W2CoIr3 (R-3m)

This crystal was built from NbCo2 (Fd-3m) by replacing Nb by W, then replacing 75% of the Co by Ir in an ordered pattern.

How was it computed?
Structure relaxed by PBEsol in the program VASP. Relaxed separately: the machine-learned potential PET-OMat-S.

Computing times, on virtual CPUs of a shared Intel Xeon (Granite Rapids) server
Method | k-points | One run
PBEsol (VASP) | 10×10×10 | 3.3 min on 2 CPUs
PET-OMat-S | n/a | under 1 s on 1 CPU
One run is the wall time to compute the 6-atom cell from scratch, at fixed geometry with those k-points, plus any analysis of its bands, orbitals and charges, which differs between methods.

A machine-learned potential finds that this structure, once disturbed, distorts and gains at least 154 meV per atom. The density of states is a broadened average over interpolated bands, and can be 20% or more from the value at the Fermi level itself. Bulk W2CoIr3 was computed with parallel spins. At its relaxed geometry under PBEsol, one antiparallel start ends about 15 meV per magnetic atom lower, so the moment, gap and stability given are not the ground state's.

Where are the atoms?
The crystal is trigonal (R-3m). Its primitive cell in fractional coordinates:
a, b, c = 5.084, 4.83, 5.084 Å; α, β, γ = 58.24°, 60°, 58.24°
Ir 0.625 0.625 0.625
Ir 0.125 0.625 0.625
Ir 0.625 0.625 0.125
Co 0.625 0.125 0.625
W 0.0038 0.9886 0.0038
W 0.2462 0.2614 0.2462

What does the calculation predict?
Property | Method and value
Formation energy (eV/atom) | PBEsol gives 0.135, PET-OMat-S gives 0.109
Spin moment per atom (μB) | PBEsol gives 0.22
Volume per atom (Å³) | PBEsol gives 14.31, PET-OMat-S gives 14.74
Bulk modulus (GPa) | PET-OMat-S gives 294
Density of states within 0.4 eV of E_F (states/eV per atom) | PBEsol gives 1.20

It has no band gap in PBEsol, and the states at the Fermi level are mainly Ir d, Co d and W d.

What is known of its stability?
At 0 K, PET-OMat-S finds it unstable, with imaginary vibration at the zone centre (down to 131i cm⁻¹). In PBEsol it is unstable against its elements.